Crystal record: BaLaFeNbO6 (I-4)

The starting structure is a calculated one from the Alexandria database (agm002174707).

How was it computed?
r2SCAN: meta-GGA DFT (VASP), gave the structure
PBEsol: plane-wave DFT (VASP), relaxed for itself

Computing times, on virtual CPUs of a shared Intel Xeon server
Method | k-points | One run
r2SCAN (VASP) | 8×8×8 | not given
PBEsol (VASP) | 8×8×8 | not given
SCAN+rVV10 (VASP) | 8×8×8 | not given
MS2 (VASP) | 8×8×8 | not given
HSE06 (VASP) | 4×4×4 | not given
PBEsol+DMFT (w2dynamics) | 8×8×8 | 28 min on 8 CPUs
One run is the wall time to compute the 10-atom cell from scratch, at fixed geometry with those k-points, plus any analysis of its bands, orbitals and charges, which differs between methods. DMFT's k-points and times are for primitive cells, which can have fewer atoms, and one run covers its bands and all the iterations of its loop.

Optical values are for the mean permittivity over polarisations, from direct transitions, broadened by 0.1 eV or more, and lack excitons, local fields and phonons. They have a k-mesh of their own (12×12×12), which can leave them a few per cent off. Free electrons have Gaussian fillings of 0.2 eV here, and an assumed damping of 0.1 eV. In tests on transparent crystals, the index at 589 nm was typically 11% too high in PBEsol and 6% too high in r2SCAN. In tests on known metals, the reflectance of orange or red light was typically 5 points off, but up to 30 in coloured ones such as copper and gold. Where d or f shells are partly filled, semilocal DFT can put their empty levels several eV too low, or make an insulator a metal, and the spectrum is then far off. Bulk BaLaFeNbO6 was computed with parallel spins. At its relaxed geometry under PBEsol, one antiparallel start ends about 110 meV per magnetic atom higher, and no other order was tried.

Where are the atoms?
The crystal is tetragonal (I-4). Its primitive cell in JSON:
{"lattice_angstrom": [[-2.8285, 2.8285, 4.0958], [2.8285, -2.8285, 4.0958], [2.8285, 2.8285, -4.0958]], "species": ["O", "O", "O", "O", "O", "O", "Fe", "Nb", "Ba", "La"], "fractional": [[0.9942, 0.4942, 0.5], [0.5058, 0.0058, 0.5], [0.4743, 0.0701, 0.0099], [0.5355, 0.5257, 0.5958], [0.0602, 0.4645, 0.9901], [0.9299, 0.9398, 0.4042], [0.25, 0.75, 0.5], [0.75, 0.25, 0.5], [0.0, 0.0, 0.0], [0.5, 0.5, 0.0]]}

What does the calculation predict?
Property | r2SCAN | PBEsol
Formation energy (eV/atom) | −2.987 | −2.752
Spin moment per atom (μB) | 0.40 | 0.40
Volume per atom (Å³) | 13.11 | 12.83
Reflectance at 589 nm (%) | 12.0 | 18.9

It has no band gap in r2SCAN, and the states at the Fermi level are mainly Fe d. MS2 in the program VASP disagrees on the band gap, giving 1.27 eV. The machine-learned potential MACE-MPA-0 disagrees on the volume per atom, giving 14.05 Å³. Dynamical mean-field theory (PBEsol+DMFT in w2dynamics; U = 7.2 eV and J = 0.82 eV on Fe d; U = 3.1 eV and J = 0.48 eV on Nb d; a static U of 8 eV on O p; no 4f states) describes the paramagnet at 600 K. Such results depend on U and J, and a gap is typically 0.6 eV off. The paramagnet is an insulator, whose states are 93% Fe and Nb d just below the gap and 74% just above. It has a gap of about 1.6 eV and unscreened d moments of up to 3.8 μB.

What is known of its stability?
At 0 K, the machine-learned potential MACE-MPA-0 finds it unstable, with imaginary vibration at the zone centre (down to 110i cm⁻¹).